Crystal record: CaCoNiSi2 (I-4)

CaCoNiSi2 was modelled from CaCoNiSi2 (I-4m2) by rearranging the Co and Ni atoms into a pattern of space group I-4.

How was it computed?
Structure relaxed by r2SCAN in our DFT code. Also run on that structure: PBEsol+SOC (VASP). Relaxed separately: PBEsol (our DFT code) and the machine-learned potential SevenNet-0.

Computing times, on virtual CPUs of a shared AMD EPYC server
Method | k-points | One run
r2SCAN (our DFT code) | 6×6×6 | 3.2 min on 8 CPUs
r2SCAN (VASP) | 6×6×6 | not given
PBEsol (our DFT code) | 6×6×6 | 2.9 min on 4 CPUs
PBEsol+SOC (VASP) | 6×6×6 | not given
TASK (VASP) | 6×6×6 | not given
SevenNet-0 | n/a | under 1 s on 1 CPU
One run is the wall time to compute the 20-atom cell from scratch, at fixed geometry with those k-points, plus any analysis of its bands, orbitals and charges, which differs between methods.

r2SCAN tends to overstate a metal's moments. The density of states is a broadened average over interpolated bands, and can be 20% or more from the value at the Fermi level itself. The spins were started parallel, and another order may lie lower.

Where are the atoms?
Tetragonal, I-4 (No. 82), with a = 5.538 Å, c = 19.553 Å
Si 8g (0.247, 0.253, 0.3091), 8g (0.247, 0.248, 0.4404)
Ca 8g (1/4, 0.248, 0.1251)
Co 2c (0, 1/2, 1/4), 2b (0, 0, 1/2), 4e (0, 0, 0.2499)
Ni 2d (1/2, 0, 1/4), 2a (0, 0, 0), 4f (1/2, 0, 0.0002)

What does the calculation predict?
Property | r2SCAN | PBEsol | PBEsol+SOC | SevenNet-0
Formation energy (eV/atom) | −0.603 | −0.678 | n/a | −0.651
Spin moment per atom (μB) | 0.11 | 0.02 | 0.03 | n/a
Volume per atom (Å³) | 14.99 | 14.66 | n/a | 15.17
Bulk modulus (GPa) | n/a | n/a | n/a | 109
Density of states within 0.4 eV of E_F (states/eV per atom) | 0.49 | 0.60 | 0.62 | n/a

It has no band gap in r2SCAN. The hybrid HSE06 in our DFT code has no result, as its electronic state failed the program's own checks.

What is known of its stability?
At 0 K, SevenNet-0 finds no imaginary vibration in a supercell of 80 atoms.